Relaxed structures: Sc3SeS2

One point defect at a time was put into Sc3SeS2: Sc vacancy (site 2 of 2); Se vacancy. The perfect cell has 30 atoms. Its lattice was held, and the atoms relaxed.

A neutral Sc vacancy (site 2 of 2) in Sc3SeS2 (Immm), 30-atom cell, relaxed in r2SCAN:
29
Lattice="-5.6151 -2.6474 -5.6209 -5.6151 -2.6474 5.6209 -7.4867 5.2948 0" pbc="T T T"
S -7.493 -2.655 -3.767
S -11.23 2.647 -3.79
Sc -11.208 0.001 -3.59
Sc -7.487 0 -3.612
Sc -9.404 -2.633 -2.003
Sc -5.581 -2.568 -2.004
Sc -9.392 2.568 -2.004
S -9.35 -0.025 -1.839
S -5.623 0.025 -1.839
S -13.107 0.071 -1.845
Sc -11.233 -0.013 -0.066
Sc -3.741 0.013 -0.066
Se -7.482 -2.651 0.006
Se -14.951 -2.649 -0.001
Se -11.253 -2.646 -0.001
Sc -14.966 -0.013 -0.013
Sc -7.487 0 -0.006
Se -11.23 2.647 0.032
Se -7.491 2.651 0.006
S -9.368 0.001 1.826
S -5.605 -0.001 1.826
S -13.095 0.007 1.854
Sc -9.38 -2.648 2.031
Sc -5.627 -2.638 2.052
Sc -9.347 2.638 2.052
Sc -11.184 -0.015 3.618
S -7.481 -2.719 3.776
S -11.23 2.647 3.79
Sc -5.622 -2.634 5.608

A neutral Sc vacancy (site 2 of 2) in Sc3SeS2 (Immm), 30-atom cell, relaxed in PBEsol:
29
Lattice="-5.5433 -2.6161 -5.5575 -5.5433 -2.6161 5.5575 -7.391 5.2321 0" pbc="T T T"
S -11.087 2.616 -3.75
S -7.399 -2.621 -3.729
Sc -11.058 0.01 -3.564
Sc -7.391 0 -3.573
Sc -9.274 -2.608 -1.985
Sc -5.515 -2.554 -1.988
Sc -9.268 2.554 -1.988
S -12.934 0.048 -1.821
S -9.232 -0.023 -1.813
S -5.55 0.023 -1.813
Sc -11.095 -5.22 0.001
Se -11.132 -2.612 -0.027
Se -7.386 -2.619 0.004
Sc -14.773 -0.013 0.001
Sc -11.085 -0.01 -0.041
Sc -7.391 0 -0.003
Sc -3.697 0.01 -0.041
Se -11.087 2.616 0.028
Se -7.396 2.619 0.004
S -12.927 0.005 1.828
S -9.228 -0.002 1.823
S -5.554 0.002 1.823
Sc -9.268 -2.626 1.993
Sc -5.554 -2.614 2.023
Sc -9.228 2.614 2.023
Sc -11.052 -0.008 3.572
S -7.392 -2.664 3.736
S -11.087 2.616 3.754
Se -9.194 -0.004 5.531

A neutral Se vacancy in Sc3SeS2 (Immm), 30-atom cell, relaxed in r2SCAN:
{"group": "C2/m", "cell": {"a": 12.416, "b": 11.242, "c": 9.17, "beta": 119.49}, "sites": [["S", "4g", 0, 0.3366, 0], ["S", "8j", 0.1002, 0.1627, 0.3984], ["S", "8j", 0.1983, 0.3356, 0.8021], ["Sc", "2c", 0, 0, 0.5], ["Sc", "4h", 0, 0.3186, 0.5], ["Sc", "4i", 0.0968, 0.5, 0.8974], ["Sc", "4i", 0.188, 0, 0.2795], ["Sc", "8j", 0.0988, 0.1765, 0.9028], ["Sc", "8j", 0.1995, 0.3202, 0.2958], ["Se", "4i", 0.1061, 0.5, 0.4099], ["Se", "4i", 0.1997, 0, 0.8018]]}

A neutral Se vacancy in Sc3SeS2 (Immm), 30-atom cell, relaxed in PBEsol:
{"group": "C2/m", "cell": {"a": 12.259, "b": 11.115, "c": 9.056, "beta": 119.44}, "sites": [["S", "4g", 0, 0.3359, 0], ["S", "8j", 0.0999, 0.1622, 0.3975], ["S", "8j", 0.1991, 0.3364, 0.8021], ["Sc", "2c", 0, 0, 0.5], ["Sc", "4h", 0, 0.3182, 0.5], ["Sc", "4i", 0.0966, 0.5, 0.8971], ["Sc", "4i", 0.1918, 0, 0.2845], ["Sc", "8j", 0.1001, 0.178, 0.9007], ["Sc", "8j", 0.2007, 0.3206, 0.2978], ["Se", "4i", 0.1053, 0.5, 0.4093], ["Se", "4i", 0.2001, 0, 0.802]]}
